Relaxed structures: Cd4SSe2Te

In Cd4SSe2Te, every Cd atom was replaced by Mg, Zn or Hg. Each began in the structure of Cd4SSe2Te, and the atoms and the lattice relaxed within its symmetry.

Cd4SSe2Te (R3m), relaxed in MS1 (VASP):
{"group": "R3m", "cell": {"a": 4.378, "c": 42.942}, "sites": [["Cd", "3a", 0, 0, 0.002], ["Cd", "3a", 0, 0, 0.2527], ["Cd", "3a", 0, 0, 0.4941], ["Cd", "3a", 0, 0, 0.7509], ["S", "3a", 0, 0, 0.4346], ["Se", "3a", 0, 0, 0.6888], ["Se", "3a", 0, 0, 0.9399], ["Te", "3a", 0, 0, 0.187]]}

Cd4SSe2Te (R3m), relaxed in HISS+SOC (our DFT code):
{"group": "R3m", "cell": {"a": 4.342, "c": 42.675}, "sites": [["Cd", "3a", 0, 0, 0.0021], ["Cd", "3a", 0, 0, 0.253], ["Cd", "3a", 0, 0, 0.4934], ["Cd", "3a", 0, 0, 0.751], ["S", "3a", 0, 0, 0.4343], ["Se", "3a", 0, 0, 0.689], ["Se", "3a", 0, 0, 0.9401], ["Te", "3a", 0, 0, 0.1871]]}

Cd4SSe2Te (R3m), relaxed in LDA (SIESTA):
{"group": "R3m", "cell": {"a": 4.254, "c": 41.83}, "sites": [["Cd", "3a", 0, 0, 0.0022], ["Cd", "3a", 0, 0, 0.2532], ["Cd", "3a", 0, 0, 0.4929], ["Cd", "3a", 0, 0, 0.7515], ["S", "3a", 0, 0, 0.4338], ["Se", "3a", 0, 0, 0.6892], ["Se", "3a", 0, 0, 0.9401], ["Te", "3a", 0, 0, 0.1872]]}

Mg4SSe2Te (R3m), relaxed in r2SCAN (our DFT code):
{"group": "R3m", "cell": {"a": 4.239, "c": 41.726}, "sites": [["Mg", "3a", 0, 0, 0.0023], ["Mg", "3a", 0, 0, 0.2539], ["Mg", "3a", 0, 0, 0.4925], ["Mg", "3a", 0, 0, 0.7507], ["S", "3a", 0, 0, 0.4338], ["Se", "3a", 0, 0, 0.689], ["Se", "3a", 0, 0, 0.9406], ["Te", "3a", 0, 0, 0.1871]]}

Mg4SSe2Te (R3m), relaxed in PBEsol (our DFT code):
{"group": "R3m", "cell": {"a": 4.227, "c": 41.628}, "sites": [["Mg", "3a", 0, 0, 0.2491], ["Mg", "3a", 0, 0, 0.5077], ["Mg", "3a", 0, 0, 0.7461], ["Mg", "3a", 0, 0, 0.9976], ["S", "3a", 0, 0, 0.5664], ["Se", "3a", 0, 0, 0.0594], ["Se", "3a", 0, 0, 0.3109], ["Te", "3a", 0, 0, 0.8128]]}

Mg4SSe2Te (R3m), relaxed in r2SCAN+SOC (our DFT code):
{"group": "R3m", "cell": {"a": 4.239, "c": 41.728}, "sites": [["Mg", "3a", 0, 0, 0.0023], ["Mg", "3a", 0, 0, 0.2539], ["Mg", "3a", 0, 0, 0.4925], ["Mg", "3a", 0, 0, 0.7507], ["S", "3a", 0, 0, 0.4338], ["Se", "3a", 0, 0, 0.689], ["Se", "3a", 0, 0, 0.9406], ["Te", "3a", 0, 0, 0.1871]]}

Mg4SSe2Te (R3m), relaxed in HSE06 (our DFT code):
{"group": "R3m", "cell": {"a": 4.24, "c": 41.752}, "sites": [["Mg", "3a", 0, 0, 0.0023], ["Mg", "3a", 0, 0, 0.2539], ["Mg", "3a", 0, 0, 0.4924], ["Mg", "3a", 0, 0, 0.7508], ["S", "3a", 0, 0, 0.4338], ["Se", "3a", 0, 0, 0.6891], ["Se", "3a", 0, 0, 0.9405], ["Te", "3a", 0, 0, 0.1871]]}

Mg4SSe2Te (R3m), relaxed in HISS+SOC (our DFT code):
{"group": "R3m", "cell": {"a": 4.23, "c": 41.665}, "sites": [["Mg", "3a", 0, 0, 0.0023], ["Mg", "3a", 0, 0, 0.2539], ["Mg", "3a", 0, 0, 0.4924], ["Mg", "3a", 0, 0, 0.7508], ["S", "3a", 0, 0, 0.4339], ["Se", "3a", 0, 0, 0.6891], ["Se", "3a", 0, 0, 0.9406], ["Te", "3a", 0, 0, 0.1871]]}

Mg4SSe2Te (R3m), relaxed in LDA (SIESTA):
{"group": "R3m", "cell": {"a": 4.206, "c": 41.372}, "sites": [["Mg", "3a", 0, 0, 0.0024], ["Mg", "3a", 0, 0, 0.2537], ["Mg", "3a", 0, 0, 0.4926], ["Mg", "3a", 0, 0, 0.7509], ["S", "3a", 0, 0, 0.4337], ["Se", "3a", 0, 0, 0.6891], ["Se", "3a", 0, 0, 0.9405], ["Te", "3a", 0, 0, 0.1871]]}

Zn4SSe2Te (R3m), relaxed in r2SCAN (our DFT code):
{"group": "R3m", "cell": {"a": 4.04, "c": 39.588}, "sites": [["S", "3a", 0, 0, 0.4345], ["Se", "3a", 0, 0, 0.689], ["Se", "3a", 0, 0, 0.9402], ["Te", "3a", 0, 0, 0.1867], ["Zn", "3a", 0, 0, 0.0022], ["Zn", "3a", 0, 0, 0.2532], ["Zn", "3a", 0, 0, 0.4931], ["Zn", "3a", 0, 0, 0.7511]]}

Zn4SSe2Te (R3m), relaxed in PBEsol (our DFT code):
{"group": "R3m", "cell": {"a": 4.014, "c": 39.354}, "sites": [["S", "3a", 0, 0, 0.4344], ["Se", "3a", 0, 0, 0.6891], ["Se", "3a", 0, 0, 0.9402], ["Te", "3a", 0, 0, 0.1867], ["Zn", "3a", 0, 0, 0.0022], ["Zn", "3a", 0, 0, 0.2531], ["Zn", "3a", 0, 0, 0.493], ["Zn", "3a", 0, 0, 0.7513]]}

Zn4SSe2Te (R3m), relaxed in r2SCAN+SOC (our DFT code):
{"group": "R3m", "cell": {"a": 4.04, "c": 39.592}, "sites": [["S", "3a", 0, 0, 0.5655], ["Se", "3a", 0, 0, 0.0598], ["Se", "3a", 0, 0, 0.311], ["Te", "3a", 0, 0, 0.8133], ["Zn", "3a", 0, 0, 0.2489], ["Zn", "3a", 0, 0, 0.5069], ["Zn", "3a", 0, 0, 0.7468], ["Zn", "3a", 0, 0, 0.9978]]}

Zn4SSe2Te (R3m), relaxed in HSE06 (our DFT code):
{"group": "R3m", "cell": {"a": 4.063, "c": 39.841}, "sites": [["S", "3a", 0, 0, 0.4345], ["Se", "3a", 0, 0, 0.689], ["Se", "3a", 0, 0, 0.9402], ["Te", "3a", 0, 0, 0.1867], ["Zn", "3a", 0, 0, 0.0021], ["Zn", "3a", 0, 0, 0.2532], ["Zn", "3a", 0, 0, 0.4932], ["Zn", "3a", 0, 0, 0.7511]]}

Zn4SSe2Te (R3m), relaxed in HISS+SOC (our DFT code):
{"group": "R3m", "cell": {"a": 4.036, "c": 39.598}, "sites": [["S", "3a", 0, 0, 0.4345], ["Se", "3a", 0, 0, 0.689], ["Se", "3a", 0, 0, 0.9402], ["Te", "3a", 0, 0, 0.1867], ["Zn", "3a", 0, 0, 0.0022], ["Zn", "3a", 0, 0, 0.2532], ["Zn", "3a", 0, 0, 0.4932], ["Zn", "3a", 0, 0, 0.7511]]}

Zn4SSe2Te (R3m), relaxed in LDA (SIESTA):
{"group": "R3m", "cell": {"a": 3.959, "c": 38.838}, "sites": [["S", "3a", 0, 0, 0.5662], ["Se", "3a", 0, 0, 0.0597], ["Se", "3a", 0, 0, 0.3108], ["Te", "3a", 0, 0, 0.8132], ["Zn", "3a", 0, 0, 0.2483], ["Zn", "3a", 0, 0, 0.5077], ["Zn", "3a", 0, 0, 0.7466], ["Zn", "3a", 0, 0, 0.9976]]}

Hg4SSe2Te (R3m), relaxed in r2SCAN (our DFT code):
{"group": "R3m", "cell": {"a": 4.394, "c": 43.164}, "sites": [["Hg", "3a", 0, 0, 0.2488], ["Hg", "3a", 0, 0, 0.5065], ["Hg", "3a", 0, 0, 0.7474], ["Hg", "3a", 0, 0, 0.9979], ["S", "3a", 0, 0, 0.5655], ["Se", "3a", 0, 0, 0.0599], ["Se", "3a", 0, 0, 0.3109], ["Te", "3a", 0, 0, 0.813]]}

Hg4SSe2Te (R3m), relaxed in PBEsol (our DFT code):
{"group": "R3m", "cell": {"a": 4.353, "c": 42.826}, "sites": [["Hg", "3a", 0, 0, 0.0021], ["Hg", "3a", 0, 0, 0.2526], ["Hg", "3a", 0, 0, 0.4933], ["Hg", "3a", 0, 0, 0.7514], ["S", "3a", 0, 0, 0.4344], ["Se", "3a", 0, 0, 0.6891], ["Se", "3a", 0, 0, 0.94], ["Te", "3a", 0, 0, 0.1871]]}

Hg4SSe2Te (R3m), relaxed in MS1 (VASP):
{"group": "R3m", "cell": {"a": 4.39, "c": 43.036}, "sites": [["Hg", "3a", 0, 0, 0.0018], ["Hg", "3a", 0, 0, 0.2519], ["Hg", "3a", 0, 0, 0.4947], ["Hg", "3a", 0, 0, 0.751], ["S", "3a", 0, 0, 0.4352], ["Se", "3a", 0, 0, 0.6889], ["Se", "3a", 0, 0, 0.9397], ["Te", "3a", 0, 0, 0.1869]]}

Hg4SSe2Te (R3m), relaxed in r2SCAN+SOC (our DFT code):
{"group": "R3m", "cell": {"a": 4.376, "c": 43.04}, "sites": [["Hg", "3a", 0, 0, 0.2488], ["Hg", "3a", 0, 0, 0.5067], ["Hg", "3a", 0, 0, 0.7473], ["Hg", "3a", 0, 0, 0.9979], ["S", "3a", 0, 0, 0.5655], ["Se", "3a", 0, 0, 0.0599], ["Se", "3a", 0, 0, 0.3109], ["Te", "3a", 0, 0, 0.8129]]}

Hg4SSe2Te (R3m), relaxed in HSE06 (our DFT code):
{"group": "R3m", "cell": {"a": 4.394, "c": 43.053}, "sites": [["Hg", "3a", 0, 0, 0.2489], ["Hg", "3a", 0, 0, 0.506], ["Hg", "3a", 0, 0, 0.7477], ["Hg", "3a", 0, 0, 0.9981], ["S", "3a", 0, 0, 0.5651], ["Se", "3a", 0, 0, 0.0601], ["Se", "3a", 0, 0, 0.311], ["Te", "3a", 0, 0, 0.813]]}

Hg4SSe2Te (R3m), relaxed in HISS+SOC (our DFT code):
{"group": "R3m", "cell": {"a": 4.345, "c": 42.618}, "sites": [["Hg", "3a", 0, 0, 0.0019], ["Hg", "3a", 0, 0, 0.2523], ["Hg", "3a", 0, 0, 0.4939], ["Hg", "3a", 0, 0, 0.7511], ["S", "3a", 0, 0, 0.4348], ["Se", "3a", 0, 0, 0.689], ["Se", "3a", 0, 0, 0.9399], ["Te", "3a", 0, 0, 0.187]]}

Hg4SSe2Te (R3m), relaxed in LDA (SIESTA):
{"group": "R3m", "cell": {"a": 4.278, "c": 41.782}, "sites": [["Hg", "3a", 0, 0, 0.2477], ["Hg", "3a", 0, 0, 0.507], ["Hg", "3a", 0, 0, 0.7474], ["Hg", "3a", 0, 0, 0.9975], ["S", "3a", 0, 0, 0.5662], ["Se", "3a", 0, 0, 0.0601], ["Se", "3a", 0, 0, 0.3107], ["Te", "3a", 0, 0, 0.8132]]}

Hg4SSe2Te (R3m), held on the lattice of Cd4SSe2Te, relaxed in r2SCAN (our DFT code):
{"group": "R3m", "cell": {"a": 4.364, "c": 42.835}, "sites": [["Hg", "3a", 0, 0, 0.0022], ["Hg", "3a", 0, 0, 0.2526], ["Hg", "3a", 0, 0, 0.4933], ["Hg", "3a", 0, 0, 0.7514], ["S", "3a", 0, 0, 0.4343], ["Se", "3a", 0, 0, 0.6891], ["Se", "3a", 0, 0, 0.9401], ["Te", "3a", 0, 0, 0.1871]]}

Hg4SSe2Te (R3m), held on the lattice of Cd4SSe2Te, relaxed in PBEsol (our DFT code):
{"group": "R3m", "cell": {"a": 4.323, "c": 42.469}, "sites": [["Hg", "3a", 0, 0, 0.2485], ["Hg", "3a", 0, 0, 0.5068], ["Hg", "3a", 0, 0, 0.7473], ["Hg", "3a", 0, 0, 0.9978], ["S", "3a", 0, 0, 0.5658], ["Se", "3a", 0, 0, 0.0599], ["Se", "3a", 0, 0, 0.3109], ["Te", "3a", 0, 0, 0.8129]]}

Hg4SSe2Te (R3m), held on the lattice of Cd4SSe2Te, relaxed in r2SCAN+SOC (our DFT code):
{"group": "R3m", "cell": {"a": 4.363, "c": 42.834}, "sites": [["Hg", "3a", 0, 0, 0.0022], ["Hg", "3a", 0, 0, 0.2527], ["Hg", "3a", 0, 0, 0.4933], ["Hg", "3a", 0, 0, 0.7513], ["S", "3a", 0, 0, 0.4343], ["Se", "3a", 0, 0, 0.6891], ["Se", "3a", 0, 0, 0.9401], ["Te", "3a", 0, 0, 0.1871]]}

Hg4SSe2Te (R3m), held on the lattice of Cd4SSe2Te, relaxed in HSE06 (our DFT code):
{"group": "R3m", "cell": {"a": 4.369, "c": 42.922}, "sites": [["Hg", "3a", 0, 0, 0.0018], ["Hg", "3a", 0, 0, 0.2523], ["Hg", "3a", 0, 0, 0.4939], ["Hg", "3a", 0, 0, 0.7511], ["S", "3a", 0, 0, 0.4348], ["Se", "3a", 0, 0, 0.689], ["Se", "3a", 0, 0, 0.94], ["Te", "3a", 0, 0, 0.187]]}

Hg4SSe2Te (R3m), held on the lattice of Cd4SSe2Te, relaxed in HISS+SOC (our DFT code):
{"group": "R3m", "cell": {"a": 4.343, "c": 42.67}, "sites": [["Hg", "3a", 0, 0, 0.2489], ["Hg", "3a", 0, 0, 0.5061], ["Hg", "3a", 0, 0, 0.7477], ["Hg", "3a", 0, 0, 0.9981], ["S", "3a", 0, 0, 0.5652], ["Se", "3a", 0, 0, 0.0601], ["Se", "3a", 0, 0, 0.311], ["Te", "3a", 0, 0, 0.813]]}

Hg4SSe2Te (R3m), held on the lattice of Cd4SSe2Te, relaxed in LDA (SIESTA):
{"group": "R3m", "cell": {"a": 4.253, "c": 41.831}, "sites": [["Hg", "3a", 0, 0, 0.2478], ["Hg", "3a", 0, 0, 0.5072], ["Hg", "3a", 0, 0, 0.7476], ["Hg", "3a", 0, 0, 0.9977], ["S", "3a", 0, 0, 0.5661], ["Se", "3a", 0, 0, 0.06], ["Se", "3a", 0, 0, 0.3105], ["Te", "3a", 0, 0, 0.8131]]}
